Relaxed structures from a DFT study of Cl on Sb's site in InSb (F-43m)

They can include metastable forms and reference structures, such as a clean host or a free molecule. Learned potentials proposed many of the starting structures, and made any amorphous part.

A periodic cell (ClIn64Sb63, charge +1, atomic moments summing to 0.5 μB), relaxed in r2SCAN+rVV10:
128
Lattice="-13.0415 0 13.0415 0 13.0415 13.0415 -13.0415 13.0415 0" pbc="T T T"
In -6.516 6.513 0.003
In -6.524 3.264 3.269
In -0.034 3.299 3.293
In -9.774 6.506 3.265
In -3.262 6.526 3.266
In -6.523 9.783 3.26
In -9.709 12.95 3.321
Sb -4.892 4.897 4.891
Sb -8.153 8.153 4.884
Sb -11.45 11.41 4.891
Sb -14.67 14.661 4.892
In -6.515 0.004 6.52
In -9.773 3.262 6.514
In -3.262 3.276 6.523
In -13.034 6.516 6.521
In -6.521 6.529 6.523
In -0.008 6.526 6.52
In -16.297 9.777 6.519
In -9.776 9.785 6.515
In -3.265 9.786 6.523
In -6.531 13.039 6.509
In -13.048 13.053 6.548
In -9.792 16.305 6.545
Sb -8.152 4.893 8.149
Sb -8.153 11.415 8.148
Sb -11.409 8.151 8.15
Sb -4.892 8.157 8.152
Sb -14.674 11.407 8.154
Sb -17.933 14.677 8.153
Sb -11.412 14.672 8.166
Sb -14.671 17.939 8.154
In -6.524 3.271 9.784
In -16.299 6.518 9.78
In -9.774 6.52 9.785
In -3.264 6.53 9.783
In -13.037 9.783 9.781
In -6.519 9.785 9.781
In -0.002 9.782 9.78
In -16.301 13.047 9.777
In -9.777 13.038 9.79
In -3.253 13.04 9.787
In -13.049 16.306 9.787
In -6.52 16.293 9.78
In -9.784 19.554 9.777
Sb -11.444 4.89 11.415
Sb -14.674 8.155 11.405
Sb -8.152 8.155 11.413
Sb -17.923 11.405 11.401
Sb -11.413 11.413 11.413
Sb -4.886 11.414 11.414
Sb -21.192 14.641 11.409
Sb -14.67 14.667 11.411
Sb -8.148 14.67 11.414
Sb -17.933 17.934 11.414
Sb -11.408 17.926 11.41
Sb -14.667 21.196 11.415
In -9.729 3.306 12.985
In -13.046 6.547 13.045
In -6.527 6.519 13.036
In -16.3 9.781 13.043
In -9.779 9.788 13.04
In -3.255 9.786 13.04
In -19.529 13.043 13.034
In -13.04 13.043 13.043
In -6.525 13.036 13.041
In -0.059 12.953 12.97
In -16.296 16.303 13.034
In -9.781 16.297 13.043
In -13.047 19.548 13.034
In -9.779 22.777 13.038
In -3.284 16.305 13.05
Sb -21.189 11.403 14.626
Cl -24.423 14.509 14.611
Sb -14.672 4.893 14.651
Sb -17.933 8.152 14.667
Sb -11.412 8.164 14.672
Sb -14.669 11.411 14.667
Sb -8.152 11.412 14.675
Sb -17.917 14.669 14.669
Sb -11.409 14.669 14.671
Sb -4.902 14.672 14.674
Sb -21.199 17.929 14.702
Sb -14.671 17.925 14.671
Sb -8.148 17.926 14.669
Sb -17.932 21.192 14.671
Sb -11.409 21.167 14.669
Sb -14.67 24.452 14.713
In -9.786 6.547 16.306
In -13.046 9.787 16.306
In -6.519 9.784 16.299
In -16.294 13.035 16.303
In -9.782 13.043 16.301
In -3.284 13.053 16.311
In -19.535 16.301 16.295
In -13.038 16.297 16.299
In -16.302 19.558 16.295
In -13.036 22.783 16.298
Sb -14.674 8.156 17.933
Sb -17.936 11.413 17.927
Sb -11.408 11.411 17.929
Sb -21.206 14.706 17.92
Sb -14.669 14.67 17.928
Sb -8.149 14.666 17.931
Sb -24.433 17.934 17.932
Sb -17.926 17.931 17.933
Sb -11.411 17.926 17.931
Sb -21.186 21.195 17.934
Sb -14.673 21.179 17.934
Sb -17.931 24.447 17.936
In -9.783 9.781 19.559
In -13.044 13.035 19.554
In -16.301 16.292 19.56
In -19.561 19.559 19.56
Sb -14.669 11.414 21.194
Sb -17.933 14.666 21.188
Sb -11.41 14.67 21.176
Sb -21.186 17.93 21.193
Sb -14.675 17.931 21.185
Sb -24.448 21.192 21.192
Sb -17.928 21.187 21.189
Sb -21.182 24.446 21.183
In -9.776 13.042 22.788
In -13.037 16.301 22.795
In -19.559 22.817 22.82
Sb -17.933 17.93 24.446
Sb -21.183 21.175 24.443
Sb -24.41 24.442 24.447
Sb -14.662 14.704 24.463

A periodic cell (ClIn64Sb63, charge +2), relaxed in r2SCAN+rVV10:
128
Lattice="-13.0415 0 13.0415 0 13.0415 13.0415 -13.0415 13.0415 0" pbc="T T T"
In -3.293 6.548 3.263
In -6.535 9.79 3.262
In -9.742 12.942 3.281
In -0.25 3.522 3.493
Sb -4.902 4.893 4.885
Sb -8.16 8.149 4.88
Sb -11.461 11.405 4.884
Sb -14.701 14.628 4.916
In -3.282 3.281 6.537
In -6.526 6.531 6.519
In -0.018 6.546 6.545
In -16.297 9.785 6.518
In -9.774 9.788 6.51
In -3.276 9.776 6.519
In -6.539 13.029 6.502
In -13.023 13.052 6.562
In -9.775 16.281 6.571
Sb -8.158 4.891 8.143
Sb -4.897 8.149 8.149
Sb -11.423 8.161 8.134
Sb -14.674 11.412 8.146
Sb -8.157 11.413 8.154
Sb -17.934 14.659 8.153
Sb -11.408 14.672 8.188
Sb -14.675 17.934 8.161
In -6.511 3.277 9.766
In -9.777 6.536 9.763
In -3.272 6.53 9.783
In -19.56 9.781 9.777
In -13.036 9.795 9.774
In -6.523 9.774 9.776
In -0.018 9.779 9.781
In -16.287 13.047 9.78
In -9.774 13.025 9.8
In -3.26 13.02 9.783
In -13.052 16.311 9.798
In -6.527 16.287 9.782
In -9.787 19.547 9.783
Sb -11.478 4.909 11.385
Sb -14.685 8.17 11.387
Sb -8.159 8.151 11.416
Sb -17.919 11.407 11.393
Sb -11.418 11.411 11.416
Sb -4.9 11.407 11.417
Sb -21.165 14.615 11.384
Sb -14.666 14.668 11.415
Sb -8.157 14.67 11.414
Sb -17.932 17.93 11.419
Sb -11.407 17.924 11.416
Sb -14.671 21.187 11.419
In -9.558 3.48 12.825
In -6.506 6.539 13.037
In -13.04 6.591 13.037
In -16.298 9.79 13.04
In -9.774 9.796 13.034
In -3.259 9.782 13.035
In -19.502 13.041 13.045
In -13.036 13.044 13.043
In -6.543 13.025 13.033
In -16.284 16.309 13.031
In -9.787 16.291 13.044
In -3.317 16.273 13.026
In -13.051 19.541 13.033
In -6.527 19.546 13.042
In -9.781 22.754 13.035
In -13.086 25.969 12.992
Sb -14.716 4.925 14.595
Sb -17.954 8.169 14.65
Sb -21.19 11.401 14.605
Cl -24.435 14.351 14.64
Sb -11.413 8.184 14.673
Sb -14.666 11.413 14.662
Sb -8.157 11.41 14.679
Sb -17.896 14.67 14.671
Sb -11.412 14.668 14.67
Sb -4.929 14.669 14.668
Sb -14.666 17.922 14.676
Sb -8.157 17.923 14.664
Sb -21.166 17.956 14.744
Sb -17.922 21.2 14.69
Sb -11.41 21.154 14.671
Sb -14.674 24.437 14.724
In -9.783 6.593 16.308
In -13.052 9.798 16.309
In -6.518 9.795 16.302
In -16.283 13.026 16.307
In -9.788 13.043 16.295
In -3.308 13.047 16.285
In -19.506 16.283 16.31
In -13.037 16.291 16.297
In -6.541 16.308 16.309
In -16.293 19.55 16.298
In -9.773 19.537 16.309
In -13.04 22.759 16.303
Sb -14.675 8.156 17.925
Sb -17.934 11.415 17.92
Sb -11.407 11.413 17.927
Sb -21.224 14.699 17.896
Sb -14.669 14.67 17.925
Sb -8.158 14.666 17.925
Sb -17.922 17.939 17.946
Sb -11.415 17.921 17.926
Sb -14.68 21.175 17.947
Sb -17.932 24.454 17.941
Sb -24.393 17.963 17.968
Sb -21.174 21.213 17.951
In -13.051 13.027 19.543
In -9.772 16.306 19.544
In -9.785 9.794 19.564
In -6.527 13.048 19.552
In -16.297 16.287 19.558
In -13.035 19.546 19.558
In -19.553 19.567 19.568
Sb -14.673 11.408 21.181
Sb -17.938 14.666 21.186
Sb -11.412 14.668 21.156
Sb -21.178 17.938 21.195
Sb -14.683 17.936 21.186
Sb -24.44 21.203 21.205
Sb -17.926 21.204 21.19
Sb -21.179 24.452 21.186
In -9.795 13.04 22.771
In -13.05 16.277 22.771
In -16.305 19.565 22.814
Sb -17.939 17.937 24.435
Sb -21.177 21.174 24.434
Sb -24.403 24.43 24.442
Sb -14.652 14.688 24.47

A periodic cell (ClIn64Sb63, charge +2), relaxed in r2SCAN+rVV10:
128
Lattice="-13.0415 0 13.0415 0 13.0415 13.0415 -13.0415 13.0415 0" pbc="T T T"
In -6.543 3.267 3.274
In -3.288 6.547 3.274
In -6.523 9.779 3.274
In -9.705 12.934 3.305
In -0.253 3.535 3.521
Sb -4.903 4.893 4.891
Sb -8.162 8.148 4.886
Sb -11.465 11.414 4.881
Sb -14.705 14.628 4.926
In -3.287 3.282 6.548
In -6.527 6.531 6.527
In -16.298 9.786 6.519
In -9.779 9.789 6.512
In -3.266 9.774 6.531
In -6.525 13.019 6.519
In -0.011 6.548 6.555
In -13.025 13.054 6.572
In -9.768 16.281 6.585
Sb -8.158 4.886 8.147
Sb -11.424 8.155 8.139
Sb -4.894 8.148 8.155
Sb -14.675 11.41 8.152
Sb -8.159 11.409 8.159
Sb -17.939 14.656 8.16
Sb -11.407 14.672 8.195
Sb -14.672 17.934 8.166
In -6.514 3.276 9.775
In -9.777 6.527 9.771
In -3.267 6.531 9.789
In -19.559 9.78 9.779
In -13.037 9.789 9.779
In -6.523 9.77 9.782
In -0.009 9.786 9.79
In -16.29 13.045 9.787
In -9.773 13.024 9.806
In -3.254 13.021 9.791
In -13.052 16.309 9.804
In -6.523 16.287 9.79
In -9.784 19.549 9.791
Sb -11.472 4.894 11.394
Sb -8.159 8.146 11.419
Sb -14.682 8.162 11.393
Sb -17.919 11.401 11.399
Sb -11.418 11.408 11.419
Sb -4.9 11.408 11.418
Sb -21.164 14.609 11.386
Sb -14.666 14.664 11.419
Sb -8.155 14.67 11.419
Sb -17.929 17.929 11.421
Sb -11.406 17.924 11.42
Sb -14.665 21.191 11.421
In -9.613 3.403 12.869
In -6.516 6.525 13.04
In -13.035 6.58 13.037
In -16.294 9.785 13.044
In -9.775 9.791 13.035
In -3.252 9.789 13.037
In -19.503 13.036 13.048
In -13.036 13.04 13.048
In -6.544 13.023 13.037
In -16.286 16.305 13.033
In -9.788 16.29 13.049
In -3.316 16.277 13.038
In -13.053 19.538 13.034
In -6.526 19.546 13.048
In -9.78 22.757 13.042
In -13.069 25.988 12.981
Sb -14.71 4.924 14.607
Sb -21.176 11.389 14.616
Cl -24.349 14.406 14.558
Sb -17.946 8.162 14.656
Sb -11.412 8.178 14.674
Sb -14.664 11.408 14.668
Sb -8.159 11.407 14.68
Sb -17.897 14.666 14.674
Sb -11.412 14.665 14.674
Sb -4.933 14.671 14.672
Sb -21.183 17.933 14.734
Sb -14.668 17.92 14.677
Sb -8.159 17.923 14.668
Sb -17.921 21.197 14.682
Sb -11.411 21.153 14.671
Sb -14.662 24.456 14.723
In -9.78 6.581 16.3
In -13.049 9.791 16.311
In -6.519 9.788 16.298
In -16.282 13.024 16.308
In -9.788 13.04 16.299
In -3.309 13.05 16.288
In -19.509 16.282 16.308
In -13.038 16.289 16.298
In -16.296 19.549 16.296
In -9.775 19.539 16.312
In -13.041 22.763 16.298
Sb -14.669 8.154 17.934
Sb -17.924 11.409 17.929
Sb -11.405 11.407 17.928
Sb -21.206 14.699 17.919
Sb -14.667 14.666 17.928
Sb -8.159 14.663 17.929
Sb -17.924 17.938 17.944
Sb -11.418 17.921 17.927
Sb -21.175 21.204 17.944
Sb -14.684 21.18 17.941
Sb -17.931 24.449 17.936
Sb -24.384 17.966 17.981
In -13.047 13.025 19.543
In -9.775 16.306 19.547
In -9.782 9.785 19.559
In -6.524 13.044 19.55
In -16.298 16.286 19.555
In -19.553 19.568 19.567
In -13.038 19.55 19.553
Sb -14.665 11.411 21.189
Sb -17.931 14.668 21.195
Sb -11.414 14.667 21.159
Sb -21.173 17.942 21.203
Sb -14.687 17.939 21.181
Sb -24.436 21.206 21.212
Sb -17.927 21.203 21.191
Sb -21.178 24.444 21.181
In -9.786 13.039 22.765
In -13.054 16.284 22.768
In -16.307 19.565 22.817
Sb -17.936 17.937 24.441
Sb -21.175 21.176 24.441
Sb -24.393 24.435 24.444
Sb -14.653 14.698 24.472

A periodic cell (ClIn27Sb26, charge +2), relaxed in r2SCAN+rVV10:
54
Lattice="9.7811 0 -9.7811 0 9.7811 -9.7811 9.7811 9.7811 0" pbc="T T T"
Cl 11.404 11.23 -17.955
Sb 14.708 14.678 -17.893
Sb 17.941 17.914 -17.896
Sb 11.378 8.125 -14.679
Sb 8.145 11.335 -14.669
Sb 14.685 11.46 -14.671
Sb 11.47 14.681 -14.656
Sb 17.935 14.684 -14.672
Sb 14.676 17.919 -14.68
In 6.528 6.526 -13.049
In 9.806 9.764 -13.007
In 13.047 13.028 -13.001
Sb 11.384 4.893 -11.451
Sb 8.154 8.14 -11.418
Sb 14.676 8.159 -11.413
Sb 4.919 11.333 -11.447
Sb 11.417 11.406 -11.401
Sb 17.939 11.457 -11.42
Sb 8.158 14.66 -11.425
Sb 14.679 14.689 -11.423
Sb 11.455 17.924 -11.412
In 9.804 6.538 -9.793
In 6.568 9.77 -9.767
In 13.043 9.771 -9.785
In 9.777 13.032 -9.797
In 16.258 13.023 -9.793
In 13.028 16.255 -9.775
Sb 8.136 4.895 -8.223
Sb 4.889 8.135 -8.2
Sb 11.415 8.153 -8.162
Sb 8.174 11.406 -8.156
Sb 14.657 11.404 -8.162
Sb 11.415 14.632 -8.163
In 3.273 3.253 -6.524
In 6.53 6.521 -6.522
In 13.042 6.541 -6.542
In 9.788 9.767 -6.533
In 16.266 9.767 -6.546
In 6.573 13.028 -6.528
In 9.804 16.248 -6.544
In 9.643 3.391 -6.389
In 3.346 9.689 -6.438
Sb 4.907 4.877 -4.909
Sb 8.162 8.149 -4.907
Sb 11.412 11.406 -4.922
In 6.532 3.258 -3.273
In 3.309 6.522 -3.278
In 9.774 6.525 -3.263
In 6.536 9.755 -3.268
In 13.026 9.768 -3.314
In 9.793 13.027 -3.309
In 3.436 3.393 -0.169
In 9.716 9.704 -0.067
In 6.539 6.524 -0.037

A periodic cell (ClIn64Sb63, charge +2), relaxed in r2SCAN+rVV10:
128
Lattice="-13.0415 0 13.0415 0 13.0415 13.0415 -13.0415 13.0415 0" pbc="T T T"
In -3.266 6.527 3.269
In -6.523 9.783 3.273
In -0.167 3.41 3.423
In -9.697 12.944 3.35
Sb -4.889 4.881 4.883
Sb -8.15 8.141 4.886
Sb -11.46 11.401 4.897
Sb -14.687 14.604 4.909
In -3.264 3.265 6.524
In -6.508 6.521 6.52
In -0.013 6.528 6.529
In -9.763 9.779 6.519
In -3.264 9.78 6.524
In -6.521 13.032 6.519
In -13.033 13.036 6.58
In -9.781 16.299 6.584
Sb -8.147 4.883 8.14
Sb -4.885 8.149 8.148
Sb -11.416 8.154 8.143
Sb -17.927 14.65 8.148
Sb -14.681 11.398 8.162
Sb -8.153 11.417 8.157
Sb -11.41 14.669 8.187
Sb -14.667 17.923 8.153
In -6.509 3.265 9.769
In -9.758 6.53 9.766
In -3.261 6.521 9.775
In -19.566 9.781 9.784
In -13.033 9.784 9.786
In -6.509 9.779 9.773
In -0.013 9.785 9.786
In -16.294 13.039 9.792
In -9.773 13.029 9.801
In -3.252 13.032 9.788
In -13.052 16.305 9.799
In -6.529 16.295 9.788
In -9.791 19.558 9.794
Sb -11.461 4.903 11.388
Sb -14.682 8.161 11.398
Sb -8.148 8.159 11.412
Sb -17.922 11.397 11.406
Sb -11.414 11.411 11.417
Sb -4.893 11.417 11.417
Sb -21.168 14.603 11.388
Sb -14.666 14.662 11.418
Sb -8.155 14.674 11.416
Sb -17.925 17.924 11.411
Sb -11.408 17.92 11.417
Sb -14.667 21.185 11.414
In -9.604 3.415 12.866
In -6.507 6.528 13.027
In -13.035 6.574 13.038
In -16.294 9.782 13.048
In -9.772 9.793 13.033
In -3.255 9.783 13.029
In -13.035 13.041 13.047
In -6.541 13.029 13.034
In -0.071 12.962 12.979
In -16.284 16.305 13.031
In -9.787 16.292 13.047
In -3.322 16.296 13.037
In -13.052 19.538 13.031
In -6.535 19.558 13.05
In -9.792 22.771 13.048
In -19.505 13.037 13.054
Sb -14.685 4.901 14.609
Sb -21.192 11.406 14.625
Sb -17.939 8.155 14.663
Sb -11.411 8.18 14.67
Sb -14.665 11.411 14.667
Sb -8.156 11.411 14.675
Cl -24.469 14.509 14.667
Sb -17.897 14.67 14.674
Sb -11.411 14.666 14.671
Sb -4.924 14.669 14.67
Sb -21.172 17.941 14.73
Sb -14.666 17.921 14.675
Sb -8.155 17.921 14.668
Sb -17.922 21.196 14.68
Sb -11.412 21.152 14.672
Sb -14.671 24.446 14.721
In -9.784 6.575 16.298
In -13.05 9.793 16.308
In -6.527 9.783 16.296
In -16.281 13.029 16.309
In -9.787 13.041 16.296
In -3.317 13.036 16.293
In -19.499 16.296 16.307
In -13.036 16.291 16.296
In -6.538 16.304 16.311
In -9.77 19.538 16.311
In -16.289 19.554 16.295
In -13.036 22.765 16.297
Sb -14.669 8.155 17.928
Sb -17.927 11.417 17.927
Sb -11.408 11.411 17.924
Sb -21.196 14.725 17.932
Sb -14.667 14.674 17.927
Sb -8.156 14.661 17.926
Sb -24.396 17.941 17.947
Sb -17.918 17.948 17.948
Sb -11.414 17.921 17.926
Sb -21.182 21.202 17.944
Sb -14.679 21.183 17.943
Sb -17.942 24.44 17.941
In -13.049 13.029 19.541
In -9.77 16.305 19.543
In -9.79 9.783 19.555
In -6.53 13.04 19.554
In -16.293 16.294 19.558
In -19.559 19.569 19.568
In -13.031 19.554 19.552
In -16.303 22.819 19.564
Sb -14.667 11.416 21.187
Sb -17.929 14.679 21.197
Sb -11.413 14.669 21.156
Sb -14.683 17.948 21.182
Sb -21.182 17.95 21.208
Sb -24.446 21.197 21.201
Sb -17.936 21.201 21.196
Sb -21.187 24.439 21.183
In -9.794 13.035 22.766
In -13.042 16.295 22.763
In -16.307 19.568 22.818
Sb -17.948 17.95 24.441
Sb -21.188 21.189 24.448
Sb -14.664 14.722 24.461
Sb -24.41 24.451 24.456

A periodic cell (ClIn27Sb26), relaxed in r2SCAN+rVV10:
54
Lattice="9.7811 0 -9.7811 0 9.7811 -9.7811 9.7811 9.7811 0" pbc="T T T"
In 12.638 12.572 -19.204
Sb 14.526 14.592 -18.145
Sb 17.842 17.834 -17.928
Cl 10.769 10.743 -17.31
In 16.235 13.165 -16.415
Sb 8.12 11.381 -14.675
Sb 14.662 11.489 -14.72
Sb 17.918 14.633 -14.675
Sb 11.466 14.72 -14.71
Sb 14.655 17.934 -14.693
Sb 11.384 8.069 -14.635
In 6.542 6.545 -13.084
In 9.796 9.785 -13.052
In 16.315 9.842 -13.054
In 9.877 3.391 -12.979
In 3.364 9.876 -13.031
In 13.025 13.058 -13.037
Sb 14.673 8.196 -11.45
Sb 8.183 14.702 -11.472
Sb 8.165 8.156 -11.434
Sb 11.4 11.426 -11.419
Sb 17.97 11.493 -11.402
Sb 4.847 11.578 -11.359
Sb 14.677 14.704 -11.439
Sb 11.476 18.003 -11.412
Sb 11.602 4.838 -11.287
In 9.874 6.538 -9.865
In 6.527 9.868 -9.896
In 13.022 9.78 -9.794
In 9.748 13.051 -9.799
In 16.267 13.054 -9.78
In 13.022 16.287 -9.786
Sb 4.882 8.219 -8.251
Sb 8.166 4.941 -8.239
Sb 8.116 11.443 -8.162
Sb 14.644 11.419 -8.165
Sb 11.4 14.658 -8.166
Sb 11.39 8.187 -8.141
In 13.113 6.524 -6.633
In 6.524 6.595 -6.577
In 16.272 9.775 -6.551
In 3.252 3.269 -6.51
In 9.785 9.863 -6.523
In 9.758 16.262 -6.526
In 9.63 3.396 -6.401
In 3.308 9.652 -6.399
Sb 4.924 4.925 -4.954
Sb 8.153 8.204 -4.914
Sb 11.414 11.447 -4.853
In 6.515 3.29 -3.285
In 3.296 6.483 -3.253
In 9.813 6.594 -3.283
In 6.465 6.474 -0.075
In 9.632 9.645 -0.041

A periodic cell (ClIn27Sb26), relaxed in r2SCAN+rVV10:
54
Lattice="9.7811 0 -9.7811 0 9.7811 -9.7811 9.7811 9.7811 0" pbc="T T T"
Sb 14.65 14.716 -17.842
Sb 17.92 17.944 -17.846
In 10.26 12.792 -16.763
In 16.324 13.06 -16.282
In 6.573 9.889 -16.202
Sb 8.297 11.626 -14.812
Sb 11.286 14.652 -14.765
Sb 14.639 11.47 -14.665
Sb 11.359 8.181 -14.631
Sb 17.935 14.69 -14.632
Sb 14.693 17.987 -14.648
In 9.719 9.924 -13.078
In 6.512 13.013 -13.057
In 12.968 13.15 -13.08
In 6.518 6.561 -13.01
In 13.019 6.552 -12.995
In 16.31 9.839 -13.01
Sb 11.419 17.817 -11.5
Sb 11.335 4.94 -11.365
Sb 8.146 8.24 -11.433
Sb 14.674 8.188 -11.391
Sb 4.822 11.446 -11.354
Sb 11.426 11.451 -11.419
Sb 14.708 14.637 -11.42
Sb 8.096 14.663 -11.385
Sb 17.971 11.451 -11.332
In 9.734 19.343 -9.895
In 6.516 9.831 -9.772
In 13.047 9.834 -9.766
In 9.779 13.055 -9.786
In 13.052 16.258 -9.808
In 6.58 3.348 -9.684
In 13.018 3.375 -9.741
In 16.29 6.549 -9.75
In 9.681 6.582 -9.733
Cl 2.122 10.524 -8.614
Sb 4.975 8.049 -8.195
Sb 11.424 8.169 -8.162
Sb 8.159 11.431 -8.133
Sb 14.703 11.433 -8.133
Sb 11.418 14.664 -8.149
Sb 8.262 4.869 -8.013
In 3.268 3.26 -6.51
In 0.026 6.5 -6.504
In 6.544 6.467 -6.473
In 9.792 9.774 -6.524
In 12.995 6.571 -6.427
In 3.461 9.546 -6.409
Sb 8.122 8.188 -4.881
Sb 11.405 11.413 -4.886
Sb 4.851 4.899 -4.845
In 9.702 6.466 -3.299
In 3.25 0.012 -3.24
In 0.015 3.258 -3.246

A periodic cell (ClIn27Sb26, charge +2), relaxed in HSE06:
54
Lattice="9.7811 0 -9.7811 0 9.7811 -9.7811 9.7811 9.7811 0" pbc="T T T"
Cl 11.594 11.162 -18.154
Sb 14.682 14.658 -17.901
Sb 17.956 17.929 -17.912
Sb 11.386 8.141 -14.691
Sb 14.684 11.443 -14.677
Sb 17.935 14.68 -14.678
Sb 14.695 17.923 -14.694
Sb 8.12 11.357 -14.644
Sb 11.481 14.702 -14.629
In 6.532 6.526 -13.051
In 9.816 9.785 -13.02
In 13.048 13.012 -13.003
Sb 11.377 4.877 -11.427
Sb 8.171 8.141 -11.434
Sb 14.67 8.148 -11.41
Sb 4.913 11.333 -11.441
Sb 11.417 11.406 -11.393
Sb 17.943 11.44 -11.422
Sb 8.153 14.661 -11.41
Sb 14.691 14.67 -11.43
Sb 11.474 17.901 -11.439
In 9.805 6.547 -9.787
In 6.579 9.771 -9.786
In 13.044 9.768 -9.784
In 9.778 13.034 -9.786
In 16.266 13.009 -9.789
In 13.036 16.241 -9.785
Sb 8.108 4.918 -8.222
Sb 4.911 8.117 -8.224
Sb 11.414 8.156 -8.154
Sb 8.166 11.404 -8.154
Sb 14.653 11.405 -8.159
Sb 11.414 14.64 -8.157
In 16.284 9.784 -6.559
In 3.267 3.255 -6.519
In 6.507 6.529 -6.507
In 13.048 6.548 -6.543
In 3.393 9.657 -6.458
In 9.786 9.776 -6.527
In 6.562 13.032 -6.528
In 9.798 16.262 -6.539
In 9.501 3.558 -6.238
Sb 4.888 4.882 -4.896
Sb 8.159 8.148 -4.905
Sb 11.412 11.405 -4.912
In 3.277 6.519 -3.262
In 9.76 6.529 -3.25
In 6.528 9.751 -3.263
In 13.043 9.768 -3.323
In 9.788 13.031 -3.305
In 6.506 3.272 -3.247
In 3.39 3.326 -0.135
In 9.741 9.676 -0.118
In 6.526 6.52 -0.014

A periodic cell (ClIn27Sb26, charge +1, net moment 1 μB), relaxed in HSE06:
54
Lattice="9.7811 0 -9.7811 0 9.7811 -9.7811 9.7811 9.7811 0" pbc="T T T"
Cl 11.426 11.243 -17.994
Sb 14.677 14.67 -17.922
Sb 17.941 17.922 -17.9
Sb 11.383 8.143 -14.678
Sb 8.159 11.399 -14.675
Sb 14.678 11.437 -14.681
Sb 11.435 14.676 -14.676
Sb 17.935 14.666 -14.676
Sb 14.686 17.926 -14.682
In 6.53 6.521 -13.05
In 9.787 9.79 -13.032
In 13.037 13.039 -13.034
Sb 11.399 4.892 -11.42
Sb 8.161 8.146 -11.426
Sb 14.673 8.15 -11.414
Sb 4.902 11.388 -11.424
Sb 11.421 11.406 -11.412
Sb 17.94 11.437 -11.419
Sb 8.157 14.666 -11.415
Sb 14.688 14.661 -11.429
Sb 11.462 17.914 -11.429
In 9.788 6.534 -9.788
In 6.553 9.784 -9.798
In 13.045 9.776 -9.783
In 9.784 13.031 -9.793
In 16.295 13.038 -9.775
In 13.047 16.255 -9.788
Sb 8.155 4.895 -8.177
Sb 4.903 8.136 -8.206
Sb 11.418 8.149 -8.158
Sb 8.164 11.405 -8.158
Sb 14.675 11.403 -8.159
Sb 11.419 14.643 -8.159
In 6.517 0.01 -6.521
In 9.741 3.304 -6.484
In 6.518 6.519 -6.518
In 13.049 6.533 -6.527
In 3.34 9.686 -6.47
In 9.79 9.774 -6.531
In 6.545 13.039 -6.539
In 13.053 13.028 -6.524
In 9.798 16.262 -6.531
Sb 4.892 4.885 -4.901
Sb 8.157 8.148 -4.904
Sb 11.416 11.403 -4.905
In 6.525 3.272 -3.268
In 3.278 6.52 -3.272
In 9.771 6.52 -3.264
In 6.527 9.762 -3.267
In 13.058 9.783 -3.292
In 9.8 13.039 -3.285
In 3.316 3.295 -0.063
In 9.727 9.684 -0.084
In 6.532 6.522 -0.017

A periodic cell (ClIn27Sb26), relaxed in HSE06:
54
Lattice="9.7811 0 -9.7811 0 9.7811 -9.7811 9.7811 9.7811 0" pbc="T T T"
Cl 11.43 10.323 -17.904
Sb 14.632 14.71 -17.894
Sb 17.861 17.825 -17.87
In 16.284 13.057 -16.316
In 6.644 9.895 -16.249
In 13.145 16.435 -16.213
Sb 8.391 11.647 -14.897
Sb 14.642 11.4 -14.7
Sb 11.47 14.723 -14.703
Sb 11.367 8.048 -14.571
Sb 17.911 14.647 -14.638
Sb 14.75 18.095 -14.602
In 9.75 9.904 -13.14
In 9.817 3.281 -13.012
In 6.531 6.558 -13.034
In 16.32 9.804 -13.026
In 6.523 12.975 -13.032
In 13.033 13.056 -13.05
In 3.327 9.9 -12.928
Sb 8.082 8.331 -11.478
Sb 11.486 17.827 -11.491
Sb 11.37 4.952 -11.359
Sb 14.684 8.172 -11.398
Sb 11.426 11.408 -11.42
Sb 17.997 11.404 -11.355
Sb 8.151 14.633 -11.416
Sb 14.717 14.646 -11.428
Sb 4.654 11.659 -11.166
In 9.691 6.674 -9.868
In 9.652 19.203 -9.921
In 13.039 9.789 -9.754
In 6.412 9.91 -9.821
In 9.779 13.01 -9.778
In 13.059 16.227 -9.772
In 6.56 3.272 -9.746
In 12.489 3.418 -9.233
Sb 8.2 4.953 -8.187
Sb 4.986 8.052 -8.199
Sb 11.418 8.145 -8.144
Sb 8.135 11.405 -8.139
Sb 14.707 11.406 -8.144
Sb 11.422 14.619 -8.142
In 10.29 3.421 -7.016
In 3.278 3.226 -6.503
In 6.572 6.475 -6.474
In 9.804 9.789 -6.525
In 9.793 16.23 -6.505
In 3.421 9.425 -6.358
Sb 4.906 4.855 -4.872
Sb 8.163 8.168 -4.882
Sb 11.417 11.405 -4.859
In 9.761 6.471 -3.297
In 3.308 6.473 -3.198
In 6.486 6.467 -0.027

A periodic cell (ClIn27Sb26, charge -2), relaxed in HSE06:
54
Lattice="9.7811 0 -9.7811 0 9.7811 -9.7811 9.7811 9.7811 0" pbc="T T T"
In 10.353 10.068 -19.013
Sb 18.041 17.972 -17.967
Sb 14.797 14.67 -17.896
In 12.459 10.133 -16.868
In 13.027 16.205 -16.316
In 16.292 19.442 -16.347
In 19.491 16.255 -16.242
Sb 14.463 11.088 -14.88
Sb 11.432 8.207 -14.807
Sb 8.127 11.315 -14.672
Sb 17.917 14.497 -14.663
Sb 14.679 17.825 -14.672
Sb 11.448 14.666 -14.547
In 9.804 9.664 -13.05
In 13.109 12.846 -13.126
In 13.008 19.438 -13.052
In 16.314 9.939 -13.031
In 6.517 13.011 -13.048
In 16.3 16.152 -13.045
In 9.806 16.354 -12.965
Sb 11.38 4.911 -11.566
Sb 14.712 8.124 -11.459
Sb 8.133 8.052 -11.425
Sb 4.896 11.316 -11.434
Sb 11.398 11.346 -11.418
Sb 14.683 14.497 -11.427
Sb 8.152 14.645 -11.41
Sb 11.392 17.958 -11.308
Sb 18.151 11.109 -11.195
In 9.784 6.421 -9.783
In 6.514 9.668 -9.751
In 13.051 9.694 -9.809
In 16.386 12.854 -9.842
In 9.796 13.012 -9.77
In 13.113 16.254 -9.842
In 6.597 16.359 -9.76
Cl 11.304 3.29 -8.262
Sb 8.001 4.915 -8.184
Sb 11.405 8.071 -8.161
Sb 8.151 11.347 -8.16
Sb 14.658 11.346 -8.158
Sb 11.407 14.682 -8.156
Sb 4.754 8.218 -8.119
In 6.418 6.601 -6.542
In 9.759 9.692 -6.511
In 6.435 12.844 -6.454
In 13.018 13.01 -6.544
In 9.551 3.534 -6.305
Sb 4.877 4.865 -4.906
Sb 11.412 11.341 -4.902
Sb 8.11 8.124 -4.849
In 3.236 6.598 -3.367
In 9.722 12.852 -3.183
In 3.481 3.539 -0.236
